Relaxed structures: Sr2Y2O4IBr

In Sr2Y2O4IBr, every Sr atom was replaced by Ca or Ba. Each began in the structure of Sr2Y2O4IBr, and the atoms and the lattice relaxed within its symmetry.

Sr2Y2O4IBr (P4mm), unstable to distortion according to a learned potential, relaxed in HSE06 (VASP):
{"group": "P4mm", "cell": {"a": 4.074, "c": 26.714}, "sites": [["Br", "1a", 0, 0, 0.8314], ["Br", "1b", 0.5, 0.5, 0.587], ["I", "1a", 0, 0, 0.339], ["I", "1b", 0.5, 0.5, 0.0835], ["O", "2c", 0, 0.5, 0.2049], ["O", "2c", 0, 0.5, 0.4606], ["O", "2c", 0, 0.5, 0.705], ["O", "2c", 0, 0.5, 0.9496], ["Sr", "1a", 0, 0, 0.5083], ["Sr", "1a", 0, 0, 0.9973], ["Sr", "1b", 0.5, 0.5, 0.2527], ["Sr", "1b", 0.5, 0.5, 0.7527], ["Y", "1a", 0, 0, 0.1752], ["Y", "1a", 0, 0, 0.6754], ["Y", "1b", 0.5, 0.5, 0.4309], ["Y", "1b", 0.5, 0.5, 0.9199]]}

Sr2Y2O4IBr (P4mm), unstable to distortion according to a learned potential, relaxed in PBEsol (GPAW):
{"group": "P4mm", "cell": {"a": 4.027, "c": 26.136}, "sites": [["Br", "1a", 0, 0, 0.8328], ["Br", "1b", 0.5, 0.5, 0.5883], ["I", "1a", 0, 0, 0.3403], ["I", "1b", 0.5, 0.5, 0.0848], ["O", "2c", 0, 0.5, 0.2049], ["O", "2c", 0, 0.5, 0.4604], ["O", "2c", 0, 0.5, 0.7049], ["O", "2c", 0, 0.5, 0.9494], ["Sr", "1a", 0, 0, 0.509], ["Sr", "1a", 0, 0, 0.9981], ["Sr", "1b", 0.5, 0.5, 0.2536], ["Sr", "1b", 0.5, 0.5, 0.7535], ["Y", "1a", 0, 0, 0.1733], ["Y", "1a", 0, 0, 0.6735], ["Y", "1b", 0.5, 0.5, 0.4288], ["Y", "1b", 0.5, 0.5, 0.918]]}

Sr2Y2O4IBr (P4mm), unstable to distortion according to a learned potential, relaxed in r2SCAN (VASP):
{"group": "P4mm", "cell": {"a": 4.076, "c": 26.452}, "sites": [["Br", "1a", 0, 0, 0.8317], ["Br", "1b", 0.5, 0.5, 0.5876], ["I", "1a", 0, 0, 0.3396], ["I", "1b", 0.5, 0.5, 0.0837], ["O", "2c", 0, 0.5, 0.205], ["O", "2c", 0, 0.5, 0.4609], ["O", "2c", 0, 0.5, 0.705], ["O", "2c", 0, 0.5, 0.949], ["Sr", "1a", 0, 0, 0.5093], ["Sr", "1a", 0, 0, 0.9974], ["Sr", "1b", 0.5, 0.5, 0.2534], ["Sr", "1b", 0.5, 0.5, 0.7533], ["Y", "1a", 0, 0, 0.1743], ["Y", "1a", 0, 0, 0.6745], ["Y", "1b", 0.5, 0.5, 0.4302], ["Y", "1b", 0.5, 0.5, 0.9185]]}

Ca2Y2O4IBr (P4mm), unstable to distortion according to a learned potential, relaxed in PBEsol (GPAW):
{"group": "P4mm", "cell": {"a": 3.968, "c": 25.319}, "sites": [["Br", "1a", 0, 0, 0.8339], ["Br", "1b", 0.5, 0.5, 0.5894], ["Ca", "1a", 0, 0, 0.5042], ["Ca", "1a", 0, 0, 0.9934], ["Ca", "1b", 0.5, 0.5, 0.2488], ["Ca", "1b", 0.5, 0.5, 0.7487], ["I", "1a", 0, 0, 0.3394], ["I", "1b", 0.5, 0.5, 0.084], ["O", "2c", 0, 0.5, 0.2074], ["O", "2c", 0, 0.5, 0.4629], ["O", "2c", 0, 0.5, 0.7075], ["O", "2c", 0, 0.5, 0.952], ["Y", "1a", 0, 0, 0.1729], ["Y", "1a", 0, 0, 0.673], ["Y", "1b", 0.5, 0.5, 0.4284], ["Y", "1b", 0.5, 0.5, 0.9176]]}

Ca2Y2O4IBr (P4mm), unstable to distortion according to a learned potential, relaxed in r2SCAN (VASP):
{"group": "P4mm", "cell": {"a": 4.014, "c": 25.607}, "sites": [["Br", "1a", 0, 0, 0.8329], ["Br", "1b", 0.5, 0.5, 0.5888], ["Ca", "1a", 0, 0, 0.5045], ["Ca", "1a", 0, 0, 0.9928], ["Ca", "1b", 0.5, 0.5, 0.2488], ["Ca", "1b", 0.5, 0.5, 0.7486], ["I", "1a", 0, 0, 0.3389], ["I", "1b", 0.5, 0.5, 0.083], ["O", "2c", 0, 0.5, 0.2075], ["O", "2c", 0, 0.5, 0.4634], ["O", "2c", 0, 0.5, 0.7075], ["O", "2c", 0, 0.5, 0.9516], ["Y", "1a", 0, 0, 0.1737], ["Y", "1a", 0, 0, 0.6738], ["Y", "1b", 0.5, 0.5, 0.4296], ["Y", "1b", 0.5, 0.5, 0.9179]]}

Ba2Y2O4IBr (P4mm), unstable to distortion according to a learned potential, relaxed in PBEsol (GPAW):
{"group": "P4mm", "cell": {"a": 4.069, "c": 27.325}, "sites": [["Ba", "1a", 0, 0, 0.0007], ["Ba", "1a", 0, 0, 0.5125], ["Ba", "1b", 0.5, 0.5, 0.2566], ["Ba", "1b", 0.5, 0.5, 0.7566], ["Br", "1a", 0, 0, 0.8359], ["Br", "1b", 0.5, 0.5, 0.5918], ["I", "1a", 0, 0, 0.3447], ["I", "1b", 0.5, 0.5, 0.0888], ["O", "2c", 0, 0.5, 0.202], ["O", "2c", 0, 0.5, 0.4579], ["O", "2c", 0, 0.5, 0.7021], ["O", "2c", 0, 0.5, 0.9461], ["Y", "1a", 0, 0, 0.1723], ["Y", "1a", 0, 0, 0.6724], ["Y", "1b", 0.5, 0.5, 0.4282], ["Y", "1b", 0.5, 0.5, 0.9165]]}

Ba2Y2O4IBr (P4mm), unstable to distortion according to a learned potential, relaxed in r2SCAN (VASP):
{"group": "P4mm", "cell": {"a": 4.111, "c": 27.672}, "sites": [["Ba", "1a", 0, 0, 0.5123], ["Ba", "1a", 0, 0, 0.9995], ["Ba", "1b", 0.5, 0.5, 0.2559], ["Ba", "1b", 0.5, 0.5, 0.7559], ["Br", "1a", 0, 0, 0.8353], ["Br", "1b", 0.5, 0.5, 0.5917], ["I", "1a", 0, 0, 0.3443], ["I", "1b", 0.5, 0.5, 0.0879], ["O", "2c", 0, 0.5, 0.2022], ["O", "2c", 0, 0.5, 0.4587], ["O", "2c", 0, 0.5, 0.7023], ["O", "2c", 0, 0.5, 0.9459], ["Y", "1a", 0, 0, 0.1729], ["Y", "1a", 0, 0, 0.6732], ["Y", "1b", 0.5, 0.5, 0.4294], ["Y", "1b", 0.5, 0.5, 0.9167]]}

Ba2Y2O4IBr (P4mm), held on the lattice of Sr2Y2O4IBr, relaxed in HSE06 (VASP):
{"group": "P4mm", "cell": {"a": 4.074, "c": 26.708}, "sites": [["Ba", "1a", 0, 0, 0.0007], ["Ba", "1a", 0, 0, 0.5131], ["Ba", "1b", 0.5, 0.5, 0.257], ["Ba", "1b", 0.5, 0.5, 0.7569], ["Br", "1a", 0, 0, 0.8353], ["Br", "1b", 0.5, 0.5, 0.5916], ["I", "1a", 0, 0, 0.3443], ["I", "1b", 0.5, 0.5, 0.0881], ["O", "2c", 0, 0.5, 0.2022], ["O", "2c", 0, 0.5, 0.4584], ["O", "2c", 0, 0.5, 0.7022], ["O", "2c", 0, 0.5, 0.9459], ["Y", "1a", 0, 0, 0.1721], ["Y", "1a", 0, 0, 0.6723], ["Y", "1b", 0.5, 0.5, 0.4283], ["Y", "1b", 0.5, 0.5, 0.916]]}

Ba2Y2O4IBr (P4mm), held on the lattice of Sr2Y2O4IBr, relaxed in PBEsol (GPAW):
{"group": "P4mm", "cell": {"a": 4.027, "c": 26.135}, "sites": [["Ba", "1a", 0, 0, 0.0021], ["Ba", "1a", 0, 0, 0.5148], ["Ba", "1b", 0.5, 0.5, 0.2584], ["Ba", "1b", 0.5, 0.5, 0.7586], ["Br", "1a", 0, 0, 0.8363], ["Br", "1b", 0.5, 0.5, 0.5926], ["I", "1a", 0, 0, 0.3454], ["I", "1b", 0.5, 0.5, 0.089], ["O", "2c", 0, 0.5, 0.2018], ["O", "2c", 0, 0.5, 0.4581], ["O", "2c", 0, 0.5, 0.7019], ["O", "2c", 0, 0.5, 0.9454], ["Y", "1a", 0, 0, 0.1703], ["Y", "1a", 0, 0, 0.6706], ["Y", "1b", 0.5, 0.5, 0.4266], ["Y", "1b", 0.5, 0.5, 0.9141]]}

Ba2Y2O4IBr (P4mm), held on the lattice of Sr2Y2O4IBr, relaxed in r2SCAN (VASP):
{"group": "P4mm", "cell": {"a": 4.076, "c": 26.453}, "sites": [["Ba", "1a", 0, 0, 0.0008], ["Ba", "1a", 0, 0, 0.5145], ["Ba", "1b", 0.5, 0.5, 0.2576], ["Ba", "1b", 0.5, 0.5, 0.7577], ["Br", "1a", 0, 0, 0.8355], ["Br", "1b", 0.5, 0.5, 0.5924], ["I", "1a", 0, 0, 0.3451], ["I", "1b", 0.5, 0.5, 0.0882], ["O", "2c", 0, 0.5, 0.202], ["O", "2c", 0, 0.5, 0.4589], ["O", "2c", 0, 0.5, 0.7021], ["O", "2c", 0, 0.5, 0.9452], ["Y", "1a", 0, 0, 0.1711], ["Y", "1a", 0, 0, 0.6714], ["Y", "1b", 0.5, 0.5, 0.428], ["Y", "1b", 0.5, 0.5, 0.9144]]}
